Relaxed structures: Sn3Si3N8

In Sn3Si3N8, one Si atom in 6 (site 2 of 3) was replaced by Al, Ge or Bi. All runs used one cell of 28 atoms, in which the atoms and the lattice relaxed.

Al substituting for Si (site 2 of 3) in Sn3Si3N8 (Pm), 1 in 6, spin-polarized, relaxed in r2SCAN (VASP):
28
Lattice="0 -6.32 0 8.3609 0 0.0755 -4.1138 3.16 7.1237" pbc="T T T"
N 5.724 -3.15 0.493
N 5.724 -0.01 0.493
Si 5.679 -4.74 1.334
Si 5.595 -1.58 1.325
Al 2.516 -4.74 1.607
Si 2.458 -1.58 1.561
N 1.651 -3.072 2.015
N 1.651 -0.088 2.015
N 4.113 -1.58 2.225
N -1.286 -4.74 2.267
N 4.263 -4.74 2.289
N 6.867 -1.58 2.515
Sn -0.233 -3.131 2.815
Sn -0.233 -0.029 2.815
Sn 4.645 -1.58 4.213
Sn 4.623 1.58 4.272
N 2.683 1.58 4.819
N -0.109 -3.186 4.87
N -0.109 0.026 4.87
N -2.865 -3.158 5.019
N 2.762 -1.58 4.954
N -2.865 -0.002 5.019
Sn 1.782 -3.162 5.591
Sn 1.782 0.002 5.591
Si -1.449 -3.149 5.987
Si -1.449 -0.011 5.987
N -1.397 -1.58 6.845
N -1.423 1.58 6.912

Al substituting for Si (site 2 of 3) in Sn3Si3N8 (Pm), 1 in 6, spin-polarized, relaxed in PBEsol (Quantum ESPRESSO):
28
Lattice="0 -6.3279 0 8.3534 0 0.0888 -4.0988 3.1639 7.1241" pbc="T T T"
N 5.745 -3.152 0.486
N 5.745 -0.012 0.486
Si 5.681 -4.746 1.328
Si 5.59 -1.582 1.317
Al 2.512 -4.746 1.643
Si 2.454 -1.582 1.582
N 1.64 -3.074 2.026
N 1.64 -0.09 2.026
N 4.111 -1.582 2.222
N -1.293 -4.746 2.283
N 4.27 -4.746 2.29
N 6.829 -1.582 2.561
Sn -0.24 -3.132 2.837
Sn -0.24 -0.032 2.837
Sn 4.687 -1.582 4.202
Sn 4.648 1.582 4.269
N 2.667 1.582 4.734
N -0.104 -3.186 4.886
N 2.767 -1.582 4.899
N -0.104 0.022 4.886
N -2.869 -3.163 5.056
N -2.869 -0.001 5.056
Sn 1.803 -3.167 5.575
Sn 1.803 0.004 5.575
Si -1.436 -3.152 6.013
Si -1.436 -0.012 6.013
N -1.384 -1.582 6.873
N -1.407 1.582 6.932

Ge substituting for Si (site 2 of 3) in Sn3Si3N8 (Pm), 1 in 6, relaxed in r2SCAN (VASP):
28
Lattice="0 -6.3212 0 8.3233 0 0.0648 -4.1049 3.1606 7.1448" pbc="T T T"
N 5.713 -3.155 0.479
N 5.713 -0.006 0.479
Si 5.64 -4.741 1.31
Si 5.577 -1.58 1.309
Ge 2.501 -4.741 1.597
Si 2.485 -1.58 1.555
N 1.633 -3.082 2.024
N 1.633 -0.078 2.024
N 4.107 -1.58 2.211
N -1.331 -4.741 2.316
N 4.221 -4.741 2.28
N 6.856 -1.58 2.49
Sn -0.265 -3.142 2.877
Sn -0.265 -0.019 2.877
Sn 4.616 -1.58 4.2
Sn 4.596 1.58 4.274
N 2.66 1.58 4.81
N -0.109 -3.167 4.899
N 2.734 -1.58 4.918
N -0.109 0.006 4.899
N -2.851 -3.155 5.019
N -2.851 -0.005 5.019
Sn 1.775 -3.159 5.598
Sn 1.775 -0.002 5.598
Si -1.438 -3.163 5.991
Si -1.438 0.003 5.991
N -1.411 -1.58 6.887
N -1.437 1.58 6.935

Ge substituting for Si (site 2 of 3) in Sn3Si3N8 (Pm), 1 in 6, relaxed in PBEsol (Quantum ESPRESSO):
28
Lattice="0 -6.3209 0 8.3026 0 0.0741 -4.0869 3.1604 7.1613" pbc="T T T"
N 5.74 -3.154 0.475
N 5.74 -0.006 0.475
Si 5.635 -4.741 1.305
Si 5.571 -1.58 1.304
Ge 2.483 -4.741 1.621
Si 2.468 -1.58 1.573
N 1.613 -3.084 2.026
N 1.613 -0.077 2.026
N 4.099 -1.58 2.207
N 4.212 -4.741 2.276
N 6.945 -4.741 2.442
N 6.806 -1.58 2.549
Sn -0.267 -3.141 2.909
Sn -0.267 -0.019 2.909
Sn 4.644 -1.58 4.194
Sn 4.617 1.58 4.27
N 2.643 1.58 4.739
N 2.715 -1.58 4.84
N -0.102 -3.166 4.929
N -0.102 0.006 4.929
N -2.858 -3.155 5.072
N -2.858 -0.006 5.072
Sn 1.8 -3.159 5.599
Sn 1.8 -0.001 5.599
Si -1.428 -3.163 6.031
Si -1.428 0.003 6.031
N -1.394 -1.58 6.925
N -1.422 1.58 6.967

Bi substituting for Si (site 2 of 3) in Sn3Si3N8 (Pm), 1 in 6, spin-polarized, relaxed in r2SCAN (VASP):
28
Lattice="0 -6.4518 0 8.5155 0 0.0606 -4.2014 3.2259 7.097" pbc="T T T"
N 5.783 -3.204 0.448
N 5.783 -0.022 0.448
Si 5.867 -4.839 1.27
Si 5.587 -1.613 1.274
Si 2.468 -1.613 1.515
Bi 2.562 -4.839 1.806
N -1.12 -4.839 1.998
N 1.494 -2.923 2.041
N 1.494 -0.303 2.041
N 4.102 -1.613 2.184
N 4.643 -4.839 2.444
N 6.825 -1.613 2.526
Sn -0.386 -3.159 2.802
Sn -0.386 -0.067 2.802
Sn 4.734 -1.613 4.174
Sn 4.753 1.613 4.456
N 2.738 1.613 4.749
N -0.103 -3.272 4.807
N -0.103 0.046 4.807
N -2.88 -3.184 5.025
N 2.88 -1.613 5.049
N -2.88 -0.042 5.025
Sn 1.798 -3.219 5.504
Sn 1.798 -0.007 5.504
Si -1.414 -3.213 5.927
Si -1.414 -0.013 5.927
N -1.301 -1.613 6.741
N -1.442 1.613 6.852

Bi substituting for Si (site 2 of 3) in Sn3Si3N8 (Pm), 1 in 6, spin-polarized, relaxed in PBEsol (Quantum ESPRESSO):
28
Lattice="0 -6.4469 0 8.5412 0 0.0699 -4.2063 3.2235 7.0802" pbc="T T T"
N 5.792 -3.197 0.429
N 5.792 -0.026 0.429
Si 5.882 -4.835 1.242
Si 5.584 -1.612 1.256
Si 2.468 -1.612 1.536
Bi 2.58 -4.835 1.849
N -1.117 -4.835 1.95
N 1.497 -2.926 2.071
N 1.497 -0.298 2.071
N 4.107 -1.612 2.188
N 4.676 -4.835 2.444
N 6.81 -1.612 2.537
Sn -0.405 -3.156 2.791
Sn -0.405 -0.067 2.791
Sn 4.782 -1.612 4.168
Sn 4.791 1.612 4.46
N 2.75 1.612 4.672
N -0.103 -3.277 4.795
N -0.103 0.053 4.795
N -2.88 -3.179 5.046
N -2.88 -0.044 5.046
N 2.922 -1.612 5.059
Sn 1.811 -3.216 5.461
Sn 1.811 -0.007 5.461
Si -1.401 -3.211 5.94
Si -1.401 -0.013 5.94
N -1.275 -1.612 6.748
N -1.433 1.612 6.856
